Relaxed structures: InGa7Se7S

Hydrostatic pressure was applied to InGa7Se7S. The atoms and the lattice relaxed at each pressure.

InGa7Se7S (P3m1), at 1.5 GPa, relaxed in r2SCAN+D3(BJ) (VASP):
{"group": "P3m1", "cell": {"a": 3.732, "c": 31.364}, "sites": [["Ga", "1a", 0, 0, 0.0378], ["Ga", "1a", 0, 0, 0.4633], ["Ga", "1a", 0, 0, 0.5404], ["Ga", "1a", 0, 0, 0.9607], ["Ga", "1b", "1/3", "2/3", 0.2088], ["Ga", "1c", "2/3", "1/3", 0.7108], ["Ga", "1c", "2/3", "1/3", 0.7877], ["In", "1b", "1/3", "2/3", 0.2913], ["S", "1b", "1/3", "2/3", 0.4319], ["Se", "1a", 0, 0, 0.1718], ["Se", "1a", 0, 0, 0.3364], ["Se", "1a", 0, 0, 0.674], ["Se", "1a", 0, 0, 0.8247], ["Se", "1b", "1/3", "2/3", 0.5772], ["Se", "1c", "2/3", "1/3", 0.0746], ["Se", "1c", "2/3", "1/3", 0.9238]]}

InGa7Se7S (P3m1), at 1.5 GPa, relaxed in rev-vdW-DF2 (VASP):
{"group": "P3m1", "cell": {"a": 3.761, "c": 31.342}, "sites": [["Ga", "1a", 0, 0, 0.0379], ["Ga", "1a", 0, 0, 0.4628], ["Ga", "1a", 0, 0, 0.5406], ["Ga", "1a", 0, 0, 0.9603], ["Ga", "1b", "1/3", "2/3", 0.2084], ["Ga", "1c", "2/3", "1/3", 0.7108], ["Ga", "1c", "2/3", "1/3", 0.7884], ["In", "1b", "1/3", "2/3", 0.2915], ["S", "1b", "1/3", "2/3", 0.4307], ["Se", "1a", 0, 0, 0.1705], ["Se", "1a", 0, 0, 0.3373], ["Se", "1a", 0, 0, 0.6731], ["Se", "1a", 0, 0, 0.8262], ["Se", "1b", "1/3", "2/3", 0.5783], ["Se", "1c", "2/3", "1/3", 0.0757], ["Se", "1c", "2/3", "1/3", 0.9226]]}

InGa7Se7S (P3m1), at 3 GPa, relaxed in r2SCAN+D3(BJ) (VASP):
{"group": "P3m1", "cell": {"a": 3.704, "c": 30.84}, "sites": [["Ga", "1a", 0, 0, 0.0376], ["Ga", "1a", 0, 0, 0.4629], ["Ga", "1a", 0, 0, 0.5409], ["Ga", "1a", 0, 0, 0.9598], ["Ga", "1b", "1/3", "2/3", 0.2081], ["Ga", "1c", "2/3", "1/3", 0.7109], ["Ga", "1c", "2/3", "1/3", 0.7887], ["In", "1b", "1/3", "2/3", 0.2915], ["S", "1b", "1/3", "2/3", 0.4309], ["Se", "1a", 0, 0, 0.1703], ["Se", "1a", 0, 0, 0.3376], ["Se", "1a", 0, 0, 0.6734], ["Se", "1a", 0, 0, 0.8263], ["Se", "1b", "1/3", "2/3", 0.5785], ["Se", "1c", "2/3", "1/3", 0.0753], ["Se", "1c", "2/3", "1/3", 0.9222]]}

InGa7Se7S (P3m1), at 3 GPa, relaxed in rev-vdW-DF2 (VASP):
{"group": "P3m1", "cell": {"a": 3.73, "c": 30.816}, "sites": [["Ga", "1a", 0, 0, 0.0385], ["Ga", "1a", 0, 0, 0.4623], ["Ga", "1a", 0, 0, 0.541], ["Ga", "1a", 0, 0, 0.9601], ["Ga", "1b", "1/3", "2/3", 0.2077], ["Ga", "1c", "2/3", "1/3", 0.7103], ["Ga", "1c", "2/3", "1/3", 0.7888], ["In", "1b", "1/3", "2/3", 0.2917], ["S", "1b", "1/3", "2/3", 0.4295], ["Se", "1a", 0, 0, 0.1691], ["Se", "1a", 0, 0, 0.3385], ["Se", "1a", 0, 0, 0.6719], ["Se", "1a", 0, 0, 0.8274], ["Se", "1b", "1/3", "2/3", 0.5795], ["Se", "1c", "2/3", "1/3", 0.0771], ["Se", "1c", "2/3", "1/3", 0.9215]]}

InGa7Se7S (P3m1), at 4.5 GPa, relaxed in r2SCAN+D3(BJ) (VASP):
{"group": "P3m1", "cell": {"a": 3.678, "c": 30.446}, "sites": [["Ga", "1a", 0, 0, 0.0382], ["Ga", "1a", 0, 0, 0.4624], ["Ga", "1a", 0, 0, 0.541], ["Ga", "1a", 0, 0, 0.9598], ["Ga", "1b", "1/3", "2/3", 0.2078], ["Ga", "1c", "2/3", "1/3", 0.7104], ["Ga", "1c", "2/3", "1/3", 0.7888], ["In", "1b", "1/3", "2/3", 0.2918], ["S", "1b", "1/3", "2/3", 0.4299], ["Se", "1a", 0, 0, 0.1695], ["Se", "1a", 0, 0, 0.3386], ["Se", "1a", 0, 0, 0.6723], ["Se", "1a", 0, 0, 0.8271], ["Se", "1b", "1/3", "2/3", 0.5792], ["Se", "1c", "2/3", "1/3", 0.0765], ["Se", "1c", "2/3", "1/3", 0.9217]]}

InGa7Se7S (P3m1), at 4.5 GPa, relaxed in rev-vdW-DF2 (VASP):
{"group": "P3m1", "cell": {"a": 3.701, "c": 30.439}, "sites": [["Ga", "1a", 0, 0, 0.0387], ["Ga", "1a", 0, 0, 0.4621], ["Ga", "1a", 0, 0, 0.5413], ["Ga", "1a", 0, 0, 0.9598], ["Ga", "1b", "1/3", "2/3", 0.2074], ["Ga", "1c", "2/3", "1/3", 0.71], ["Ga", "1c", "2/3", "1/3", 0.789], ["In", "1b", "1/3", "2/3", 0.2919], ["S", "1b", "1/3", "2/3", 0.4288], ["Se", "1a", 0, 0, 0.1683], ["Se", "1a", 0, 0, 0.3395], ["Se", "1a", 0, 0, 0.671], ["Se", "1a", 0, 0, 0.8282], ["Se", "1b", "1/3", "2/3", 0.5805], ["Se", "1c", "2/3", "1/3", 0.0779], ["Se", "1c", "2/3", "1/3", 0.9206]]}

InGa7Se7S (P3m1), at 6 GPa, relaxed in r2SCAN+D3(BJ) (VASP):
{"group": "P3m1", "cell": {"a": 3.654, "c": 30.147}, "sites": [["Ga", "1a", 0, 0, 0.0383], ["Ga", "1a", 0, 0, 0.4624], ["Ga", "1a", 0, 0, 0.5413], ["Ga", "1a", 0, 0, 0.9596], ["Ga", "1b", "1/3", "2/3", 0.2075], ["Ga", "1c", "2/3", "1/3", 0.7101], ["Ga", "1c", "2/3", "1/3", 0.7889], ["In", "1b", "1/3", "2/3", 0.2919], ["S", "1b", "1/3", "2/3", 0.4294], ["Se", "1a", 0, 0, 0.1688], ["Se", "1a", 0, 0, 0.3394], ["Se", "1a", 0, 0, 0.6716], ["Se", "1a", 0, 0, 0.8277], ["Se", "1b", "1/3", "2/3", 0.5801], ["Se", "1c", "2/3", "1/3", 0.0771], ["Se", "1c", "2/3", "1/3", 0.9209]]}

InGa7Se7S (P3m1), at 6 GPa, relaxed in rev-vdW-DF2 (VASP):
{"group": "P3m1", "cell": {"a": 3.674, "c": 30.147}, "sites": [["Ga", "1a", 0, 0, 0.0388], ["Ga", "1a", 0, 0, 0.462], ["Ga", "1a", 0, 0, 0.5415], ["Ga", "1a", 0, 0, 0.9595], ["Ga", "1b", "1/3", "2/3", 0.2072], ["Ga", "1c", "2/3", "1/3", 0.7099], ["Ga", "1c", "2/3", "1/3", 0.7891], ["In", "1b", "1/3", "2/3", 0.292], ["S", "1b", "1/3", "2/3", 0.4282], ["Se", "1a", 0, 0, 0.1676], ["Se", "1a", 0, 0, 0.3404], ["Se", "1a", 0, 0, 0.6704], ["Se", "1a", 0, 0, 0.8288], ["Se", "1b", "1/3", "2/3", 0.5812], ["Se", "1c", "2/3", "1/3", 0.0785], ["Se", "1c", "2/3", "1/3", 0.9199]]}
